Relaxed structures: Nb2S5

Films of Nb2S5 with (010) faces were cut to different thicknesses. Each has the bulk's composition, and bare surfaces. The in-plane lattice was held at the bulk's, and all atoms relaxed.

The (010) surface of Nb2S5 (Pmmn), 7.5 Å film, relaxed in LDA (GPAW):
7
Lattice="4.975 0 0 0 4.569 0 0 0 18.5358" pbc="T T F"
S 4.968 2.285 6.397
S 2.639 0 6.873
Nb 0.46 0 7.033
S 0.09 0 9.268
Nb 0.46 0 11.503
S 2.639 0 11.663
S 4.968 2.285 12.139

The (010) surface of Nb2S5 (Pmmn), 15.1 Å film, relaxed in LDA (GPAW):
14
Lattice="4.975 0 0 0 4.569 0 0 0 26.0736" pbc="T T F"
S 4.67 2.285 6.518
S 2.371 0 6.652
Nb 0.217 0 7.023
S 4.925 0 9.256
Nb 0.548 0 11.517
S 2.7 0 11.465
S 4.932 2.285 12.088
S 0.043 0 13.986
S 2.275 2.285 14.609
Nb 4.427 2.285 14.557
S 0.05 2.285 16.817
Nb 4.758 2.285 19.05
S 2.604 2.285 19.421
S 0.305 0 19.556

The (010) surface of Nb2S5 (Pmmn), 22.6 Å film, relaxed in LDA (GPAW):
21
Lattice="4.975 0 0 0 4.569 0 0 0 33.6114" pbc="T T F"
S 4.75 2.285 6.571
S 2.433 0 6.685
Nb 0.271 0 7.093
S 0.04 0 9.313
S 2.778 0 11.51
Nb 0.632 0 11.6
S 4.971 2.285 12.053
S 0.209 0 14.075
S 2.375 2.285 14.525
Nb 4.518 2.285 14.554
S 0.119 2.285 16.806
S 2.375 2.285 19.086
Nb 4.518 2.285 19.057
S 0.209 0 19.536
S 4.971 2.285 21.558
Nb 0.632 0 22.012
S 2.778 0 22.102
S 0.04 0 24.298
Nb 0.271 0 26.519
S 2.433 0 26.927
S 4.75 2.285 27.04
